KInO2 (P-3m1)

The starting structure is a calculated one from the Alexandria database (agm003123984).

r2SCAN: meta-GGA DFT (VASP), gave the structure
HSE06: hybrid DFT (VASP), at the r2SCAN geometry

Computing times, on virtual CPUs of a shared Intel Xeon server
Method | k-points | One run
r2SCAN (VASP) | 10×10×5 | 67 s on 1 CPU
MS2 (VASP) | 10×10×5 | 1.8 min on 1 CPU
rMGGAC (VASP) | 10×10×5 | 12 min on 1 CPU
SCAN0 (VASP) | 6×6×3 | 3.9 min on 4 CPUs
HSE06 (VASP) | 6×6×3 | 2.5 min on 4 CPUs
RPA@r2SCAN (VASP) | n/a | 28 min on 8 CPUs
HSE06+BSE (VASP) | 12×12×5 | 23 min on 16 CPUs
One run is the wall time to compute the 4-atom cell from scratch, at fixed geometry with those k-points, plus any analysis of its bands, orbitals and charges, which differs between methods. The time of a method with +BSE in its name includes its semilocal bands and screening, but not the run whose gap it borrows. The RPA's time for a cell covers about twenty starts of its program, on the primitive cell and several k-meshes, which count as one run.

A mobility here is the drift mobility that phonons alone allow, with no impurities, defects or alloy disorder; a Hall mobility can be 0.6 to 2 times that. It is from the Boltzmann equation at the r2SCAN geometry, with bands fitted to a separate HSE06 run and spin–orbit coupling added. The phonons and couplings are PBEsol's, as the program for them takes no meta-GGA. The phonons are adjusted to match the speeds of sound and zone-centre vibrations of r2SCAN (VASP), and PBEsol's permittivity is lowered by a rule tuned to measured ones. In tests with r2SCAN the mobility was 0.7 to 1.2 times the highest measured one for the purest crystals (Si, Ge, GaAs and InP). Across 33 crystals this ratio was typically 1.3, as it was with PBEsol, and between 0.8 and 5 in four cases out of five. A change of under about 10% can be numerical.

The crystal is trigonal (P-3m1). Its primitive cell in extended XYZ format, in Å:
4
Lattice="3.2807 0 0 -1.6404 2.8412 0 0 0 6.3217" pbc="T T T"
O 0 1.894 1.992
O 1.64 0.947 4.329
K 0 0 0
In 0 0 3.161

Property | r2SCAN | HSE06
Band gap (eV) | 2.87 | 3.75
Formation energy (eV/atom) | −1.786 | n/a
Volume per atom (Å³) | 14.73 | n/a
Electron mobility at 300 K (mean over directions), in cm²/(V s) | 133 | n/a

In r2SCAN the gap is indirect; the valence edge is mainly O p; the conduction edge is mainly In s and O s. SCAN0 typically makes a semiconductor's gap 0.7 eV too wide. The hybrid SCAN0 in the program VASP disagrees on the band gap, giving 4.78 eV. Excitons were added by the Bethe-Salpeter equation (HSE06+BSE, in VASP), on r2SCAN bands moved rigidly to the gap of HSE06. The equation's k-mesh and limited bands can put its refractive index 5% off, or 10% near the absorption edge. HSE06's gap is often 1 to 3 eV too narrow in a wide-gap crystal, and about 1 eV in a thin film, which puts the excitons too low by as much, and an index up to 15% too high. In HSE06+BSE, the mean refractive index at 589 nm is 2.03.

At 0 K, r2SCAN finds no imaginary vibration at the zone centre. The RPA's numerical error is about 5 meV per atom in a crystal with a clear gap and 15 in one without, or at times three times that, so it doesn't resolve smaller differences. In RPA@r2SCAN (VASP), at the r2SCAN geometry, this crystal's formation energy from the elements is −1.792 eV/atom.